Relaxed structures: As2S3

In a sheet of As2S3, every S atom was replaced by O, Se or Te. Each began in the structure of As2S3, and the atoms and the in-plane lattice relaxed within its symmetry.

A sheet of As2S3, relaxed in PBEsol (VASP):
10
Lattice="4.1528 0.0159 0 -0.0436 11.3774 0 0 0 15.923" pbc="T T F"
S 2.027 1.091 6.625
S 2.003 7.497 6.625
As 0.53 2.695 7.309
As 0.518 5.882 7.309
S 3.913 9.99 7.615
S 1.858 4.293 8.308
As 2.616 0.201 8.614
As 2.585 8.391 8.614
S 4.101 1.817 9.298
S 4.082 6.787 9.298

A sheet of As2O3, relaxed in PBEsol (VASP):
10
Lattice="4.4703 0.0171 0 -0.0331 8.6318 0 0 0 15.1372" pbc="T T F"
As 0.754 1.654 6.589
As 0.742 4.855 6.589
O 2.247 0.715 6.894
O 2.227 5.806 6.894
O 1.522 3.258 6.962
O 0.009 1.482 8.243
O -0.005 5.022 8.243
O 3.741 7.582 8.176
As 2.994 0.548 8.549
As 2.973 5.979 8.549

A sheet of As2Te3, relaxed in PBEsol (VASP):
10
Lattice="4.2723 0.0164 0 -0.0495 12.9183 0 0 0 16.0656" pbc="T T F"
Te 2.128 1.212 6.431
Te 2.1 8.537 6.431
As 0.426 3.106 7.325
As 0.413 6.631 7.325
Te 4.171 11.342 7.49
Te 2.06 4.875 8.576
As 2.574 0.18 8.741
As 2.538 9.574 8.741
Te 4.261 2.086 9.634
Te 4.24 7.68 9.634

A sheet of As2Se3, held on the lattice of As2S3, relaxed in PBEsol (VASP):
10
Lattice="4.1512 0.0159 0 -0.0436 11.3781 0 0 0 15.923" pbc="T T F"
Se 2.033 1 6.5
Se 2.008 7.588 6.5
As 0.463 2.721 7.249
As 0.451 5.855 7.249
Se 4.033 9.991 7.561
Se 1.979 4.294 8.362
As 2.548 0.174 8.674
As 2.517 8.418 8.674
Se 4.105 1.907 9.423
Se 4.087 6.697 9.423
